Trigonal CuGeO2 from first principles

This crystal was modelled from MgZnO2 (P3m1; itself made from ZnO by substitution) by replacing Mg by Cu, then replacing Zn by Ge.

Method
VASP relaxed the cell in PBE, with PBE PAW potentials (O, Cu, Ge_d), a 520 eV cutoff, Gaussian smearing of 0.1 eV. That geometry also served for MS2 (GPAW). A copy was also relaxed with the machine-learned potential MACE-MPA-0 and LDA (Quantum ESPRESSO).

Computing times, on virtual CPUs of a shared server
Method | k-points | One run
PBE (VASP) | 13×13×7 | not given
LDA (Quantum ESPRESSO) | 13×13×7 | 71 s on 6 CPUs
MS2 (GPAW) | 13×13×7 | not given
MACE-MPA-0 | n/a | under 1 s on 1 CPU
One run is the wall time to compute the 4-atom cell from scratch, at fixed geometry with those k-points, plus any analysis of its bands, orbitals and charges, which differs between methods.

A machine-learned potential finds that this structure, once disturbed, distorts and gains at least 194 meV per atom. The density of states is a broadened average over interpolated bands, and can be 20% or more from the value at the Fermi level itself. The orbitals' densities at the program's own Fermi level add up to more than the PBE density of states. Two such values in three are over 10% too low, and some by half. PBE often misses the gap of magnetic compounds like this one. The spins were started parallel, and another order may lie lower. A review of the runs doubts the density of states, as the average over energy may be far from the value at the Fermi level itself, and can even change the other way.

Structure
data_CuGeO2
_symmetry_space_group_name_H-M 'P3m1'
_symmetry_Int_Tables_number 156
_cell_length_a 3.49
_cell_length_b 3.49
_cell_length_c 5.103
_cell_angle_alpha 90
_cell_angle_beta 90
_cell_angle_gamma 120
loop_
_atom_site_label
_atom_site_fract_x
_atom_site_fract_y
_atom_site_fract_z
O1 0.3333 0.6667 0.8588
O2 0 0 0.4162
Cu1 0 0 0.9875
Ge1 0.3333 0.6667 0.4981

Properties
Method | Formation energy (eV/atom) | Spin moment per atom (μB) | Volume per atom (Å³) | Density of states within 0.4 eV of E_F (states/eV per atom)
PBE | −0.665 | 0.06 | 13.45 | 0.61
MACE-MPA-0 | −0.814 | n/a | 13.06 | n/a
MS2 | n/a | 0.07 | n/a | 0.55
LDA | −0.858 | 0.00 | 12.25 | 0.55

It has no band gap in PBE, and the states at the Fermi level are mainly Cu d and O p.

Stability
At 0 K, MACE-MPA-0 finds it unstable against strain.